Relaxed structures: MgFe3Se4

In MgFe3Se4, the spins of the Fe atoms were started parallel, alternating in sign from one plane of Fe to the next, or absent. The atoms, the lattice and the sizes of the moments relaxed in each state.

MgFe3Se4 (started in P-4m2), spins alternating (110) planes, relaxed in rev-vdW-DF2 (VASP):
{"group": "C222", "cell": {"a": 5.525, "b": 5.564, "c": 10.912}, "sites": [["Fe", "2a", 0, 0, 0], ["Fe", "2b", 0, 0.5, 0], ["Fe", "2c", 0, 0.5, 0.5], ["Mg", "2d", 0, 0, 0.5], ["Se", "4k", 0.25, 0.25, 0.1231], ["Se", "4k", 0.25, 0.25, 0.6423]]}

MgFe3Se4 (P-4m2), no spin, relaxed in rev-vdW-DF2 (VASP):
{"group": "P-4m2", "cell": {"a": 3.768, "c": 10.908}, "sites": [["Fe", "1a", 0, 0, 0], ["Fe", "1b", 0.5, 0.5, 0], ["Fe", "1c", 0.5, 0.5, 0.5], ["Mg", "1d", 0, 0, 0.5], ["Se", "2g", 0, 0.5, 0.3547], ["Se", "2g", 0, 0.5, 0.8774]]}
